Relaxed structures: AgCuS2

Films of AgCuS2 with (010) faces were cut to different thicknesses. Each has the bulk's composition, and bare surfaces. Indices refer to the conventional cell of the ordered crystal (P21/c). The in-plane lattice was held at the bulk's, and all atoms relaxed.

The (010) surface of AgCuS2 (P21/c), 4.7 Å film, relaxed in PBE (VASP):
8
Lattice="6.089 0.0348 0 -1.2068 5.4676 0 0 0 17.0365" pbc="T T F"
S 0.672 2 6.959
S 3.684 3.837 7.3
Ag -0.405 5.38 8.127
Cu 2.166 2.505 8.515
Cu 5.21 2.522 8.521
Ag 2.639 5.397 8.91
S 0.639 3.82 9.736
S 3.716 2.017 10.078

The (010) surface of AgCuS2 (P21/c), 7.0 Å film, relaxed in PBE (VASP):
12
Lattice="6.089 0.0348 0 -1.2068 5.4676 0 0 0 19.368" pbc="T T F"
Ag 3.027 4.748 7.418
S -0.607 4.873 7.44
S 1.652 2.73 7.59
Cu -0.593 2.738 8.029
S 3.611 1.545 8.203
Ag 0 0 9.684
Cu 2.441 2.751 9.684
S 1.272 3.957 11.165
Cu 5.475 2.764 11.339
S 3.231 2.773 11.778
S 5.49 0.63 11.928
Ag 1.855 0.754 11.95

The (010) surface of AgCuS2 (P21/c), 9.3 Å film, relaxed in PBE (VASP):
16
Lattice="6.089 0.0348 0 -1.2068 5.4676 0 0 0 21.6995" pbc="T T F"
S 4.176 4.421 6.885
Ag 1.968 5.368 7.408
Cu 5.32 2.783 7.782
S 1.164 1.568 8.141
S 4.051 1.459 9.097
Ag 4.847 5.29 9.37
Cu 2.299 2.702 9.749
S 0.588 3.92 10.609
S 3.632 3.938 11.091
Cu 5.343 2.72 11.951
Ag 1.802 5.272 12.329
S 1.006 1.442 12.602
S 4.208 1.585 13.559
Cu 2.275 2.766 13.917
Ag -1.076 5.351 14.292
S 1.131 4.403 14.815
